Relaxed structures: Ti3Co3Ge2Si

In Ti3Co3Ge2Si, one Ge atom in 6 (next to 6 Co and 3 Ti) was replaced by Al, Ga or Pb. All runs used one cell of 27 atoms, in which the atoms and the lattice relaxed.

Ti3Co3Ge2Si (P3), relaxed in r2SCAN (VASP):
{"group": "P3", "cell": {"a": 6.056, "c": 3.75}, "sites": [["Co", "3d", 0.2498, 0.0097, 0.9996], ["Ge", "1a", 0, 0, 0.4996], ["Ge", "1b", "1/3", "2/3", 0.0003], ["Si", "1c", "2/3", "1/3", 0.0003], ["Ti", "3d", 0.4409, 0.4345, 0.5003]]}

Al substituting for Ge (next to 6 Co and 3 Ti) in Ti3Co3Ge2Si (P3), 1 in 6, relaxed in r2SCAN (VASP):
{"group": "R3", "cell": {"a": 10.46, "c": 11.336}, "sites": [["Al", "3a", 0, 0, 0.1665], ["Co", "9b", 0.1625, 0.0858, 0.9983], ["Co", "9b", 0.1626, 0.0858, 0.3348], ["Co", "9b", 0.1631, 0.0864, 0.6666], ["Ge", "3a", 0, 0, 0.5005], ["Ge", "3a", 0, 0, 0.8327], ["Ge", "9b", 0.0001, 0.3334, 0.6668], ["Si", "9b", 0, 0.6669, 0.0001], ["Ti", "9b", 0.0355, 0.5208, 0.5002], ["Ti", "9b", 0.0378, 0.5219, 0.8335], ["Ti", "9b", 0.039, 0.5227, 0.1665]]}

Al substituting for Ge (next to 6 Co and 3 Ti) in Ti3Co3Ge2Si (P3), 1 in 6, relaxed in PBEsol (VASP):
{"group": "R3", "cell": {"a": 10.415, "c": 11.277}, "sites": [["Al", "3a", 0, 0, 0.1664], ["Co", "9b", 0.1623, 0.0855, 0.9979], ["Co", "9b", 0.1625, 0.0855, 0.3349], ["Co", "9b", 0.163, 0.0861, 0.6666], ["Ge", "3a", 0, 0, 0.5007], ["Ge", "3a", 0, 0, 0.8325], ["Ge", "9b", 0.0003, 0.3335, 0.6668], ["Si", "9b", 0.0004, 0.6667, 0.6668], ["Ti", "9b", 0.0358, 0.5206, 0.5003], ["Ti", "9b", 0.0372, 0.5214, 0.8337], ["Ti", "9b", 0.0392, 0.5225, 0.1664]]}

Ga substituting for Ge (next to 6 Co and 3 Ti) in Ti3Co3Ge2Si (P3), 1 in 6, relaxed in r2SCAN (VASP):
{"group": "R3", "cell": {"a": 10.471, "c": 11.305}, "sites": [["Co", "9b", 0.163, 0.0863, 0.3353], ["Co", "9b", 0.1631, 0.0862, 0.9978], ["Co", "9b", 0.1632, 0.0864, 0.6664], ["Ga", "3a", 0, 0, 0.1666], ["Ge", "3a", 0, 0, 0.5008], ["Ge", "3a", 0, 0, 0.8323], ["Ge", "9b", 0.0001, 0.3336, 0.0001], ["Si", "9b", 0.0001, 0.6669, 0.3334], ["Ti", "9b", 0.038, 0.5221, 0.5001], ["Ti", "9b", 0.04, 0.5232, 0.1671], ["Ti", "9b", 0.0411, 0.5237, 0.8332]]}

Pb substituting for Ge (next to 6 Co and 3 Ti) in Ti3Co3Ge2Si (P3), 1 in 6, relaxed in r2SCAN (VASP):
{"group": "R3", "cell": {"a": 10.536, "c": 11.518}, "sites": [["Co", "9b", 0.1626, 0.086, 0.6659], ["Co", "9b", 0.1687, 0.0894, 0.9837], ["Co", "9b", 0.1701, 0.0902, 0.3459], ["Ge", "3a", 0, 0, 0.5031], ["Ge", "3a", 0, 0, 0.8278], ["Ge", "9b", 0.0011, 0.3362, 0.3345], ["Pb", "3a", 0, 0, 0.1649], ["Si", "9b", 0.0014, 0.665, 0.3344], ["Ti", "9b", 0.0203, 0.5134, 0.8339], ["Ti", "9b", 0.0374, 0.5215, 0.1657], ["Ti", "9b", 0.0385, 0.5226, 0.5041]]}

Pb substituting for Ge (next to 6 Co and 3 Ti) in Ti3Co3Ge2Si (P3), 1 in 6, relaxed in PBEsol (VASP):
{"group": "R3", "cell": {"a": 10.478, "c": 11.467}, "sites": [["Co", "9b", 0.1624, 0.0856, 0.666], ["Co", "9b", 0.168, 0.0888, 0.9842], ["Co", "9b", 0.1694, 0.0895, 0.3457], ["Ge", "3a", 0, 0, 0.5033], ["Ge", "3a", 0, 0, 0.8278], ["Ge", "9b", 0.0011, 0.3362, 0.3344], ["Pb", "3a", 0, 0, 0.1649], ["Si", "9b", 0.0014, 0.665, 0.3343], ["Ti", "9b", 0.0202, 0.513, 0.8338], ["Ti", "9b", 0.0373, 0.5212, 0.1655], ["Ti", "9b", 0.0381, 0.522, 0.504]]}
